Relaxed structures: FeF3

Shear strain was applied to FeF3 between [11-20] and [1-100]. The strain is the decrease of the right angle between them, in hundredths of a radian. Only the atoms relaxed in the strained cells.

FeF3 (R-3c), spin-polarized, relaxed in PBEsol (GPAW):
{"group": "R-3c", "cell": {"a": 5.201, "c": 13.419}, "sites": [["F", "18e", 0, 0.4057, 0.25], ["Fe", "6b", 0, 0, 0]]}

FeF3 (R-3c), spin-polarized, relaxed in r2SCAN (VASP):
{"group": "R-3c", "cell": {"a": 5.08, "c": 13.39}, "sites": [["F", "18e", 0, 0.3908, 0.75], ["Fe", "6b", 0, 0, 0]]}

FeF3 (R-3c), spin-polarized, relaxed in PBEsol+U (SIESTA):
{"group": "R-3c", "cell": {"a": 4.982, "c": 13.52}, "sites": [["F", "18e", 0, 0.3693, 0.25], ["Fe", "6b", 0, 0, 0]]}

FeF3 (R-3c), +1.12% shear strain between [11-20] and [1-100], spin-polarized, relaxed in PBEsol (GPAW):
{"group": "P-1", "cell": {"a": 5.17, "b": 5.196, "c": 5.378, "alpha": 61.32, "beta": 61.37, "gamma": 60.48}, "sites": [["F", "2i", 0.1531, 0.3463, 0.7487], ["F", "2i", 0.2538, 0.8444, 0.2474], ["F", "2i", 0.343, 0.7518, 0.7487], ["Fe", "1a", 0, 0, 0], ["Fe", "1h", 0.5, 0.5, 0.5]]}

FeF3 (R-3c), +1.12% shear strain between [11-20] and [1-100], spin-polarized, relaxed in PBEsol+U (SIESTA):
{"group": "P-1", "cell": {"a": 4.959, "b": 4.983, "c": 5.339, "alpha": 62.38, "beta": 62.43, "gamma": 60.48}, "sites": [["F", "2i", 0.1183, 0.3809, 0.7495], ["F", "2i", 0.2524, 0.8797, 0.2492], ["F", "2i", 0.379, 0.751, 0.7497], ["Fe", "1a", 0, 0, 0], ["Fe", "1h", 0.5, 0.5, 0.5]]}

FeF3 (R-3c), +2.25% shear strain between [11-20] and [1-100], spin-polarized, relaxed in PBEsol (GPAW):
{"group": "P-1", "cell": {"a": 5.145, "b": 5.196, "c": 5.37, "alpha": 61.48, "beta": 61.58, "gamma": 60.97}, "sites": [["F", "2i", 0.1515, 0.3473, 0.7477], ["F", "2i", 0.2568, 0.8438, 0.2455], ["F", "2i", 0.3413, 0.7533, 0.7478], ["Fe", "1a", 0, 0, 0], ["Fe", "1h", 0.5, 0.5, 0.5]]}

FeF3 (R-3c), +2.25% shear strain between [11-20] and [1-100], spin-polarized, relaxed in PBEsol+U (SIESTA):
{"group": "P-1", "cell": {"a": 4.934, "b": 4.983, "c": 5.332, "alpha": 62.53, "beta": 62.63, "gamma": 60.97}, "sites": [["F", "2i", 0.117, 0.3815, 0.7498], ["F", "2i", 0.2547, 0.8785, 0.2484], ["F", "2i", 0.3779, 0.7527, 0.7488], ["Fe", "1a", 0, 0, 0], ["Fe", "1h", 0.5, 0.5, 0.5]]}

FeF3 (R-3c), +3.38% shear strain between [11-20] and [1-100], spin-polarized, relaxed in PBEsol (GPAW):
{"group": "P-1", "cell": {"a": 5.12, "b": 5.196, "c": 5.362, "alpha": 61.64, "beta": 61.8, "gamma": 61.46}, "sites": [["F", "2i", 0.1497, 0.3484, 0.7465], ["F", "2i", 0.2601, 0.8434, 0.2433], ["F", "2i", 0.3396, 0.7547, 0.7469], ["Fe", "1a", 0, 0, 0], ["Fe", "1h", 0.5, 0.5, 0.5]]}

FeF3 (R-3c), +3.38% shear strain between [11-20] and [1-100], spin-polarized, relaxed in r2SCAN (VASP):
{"group": "P-1", "cell": {"a": 5.005, "b": 5.08, "c": 5.318, "alpha": 62.08, "beta": 62.24, "gamma": 61.46}, "sites": [["F", "2i", 0.1366, 0.3614, 0.748], ["F", "2i", 0.2578, 0.8575, 0.2461], ["F", "2i", 0.3552, 0.7537, 0.7481], ["Fe", "1a", 0, 0, 0], ["Fe", "1h", 0.5, 0.5, 0.5]]}

FeF3 (R-3c), +3.38% shear strain between [11-20] and [1-100], spin-polarized, relaxed in PBEsol+U (SIESTA):
{"group": "P-1", "cell": {"a": 4.91, "b": 4.984, "c": 5.324, "alpha": 62.68, "beta": 62.84, "gamma": 61.46}, "sites": [["F", "2i", 0.1161, 0.3816, 0.7493], ["F", "2i", 0.2564, 0.8783, 0.2482], ["F", "2i", 0.377, 0.753, 0.7491], ["Fe", "1a", 0, 0, 0], ["Fe", "1h", 0.5, 0.5, 0.5]]}
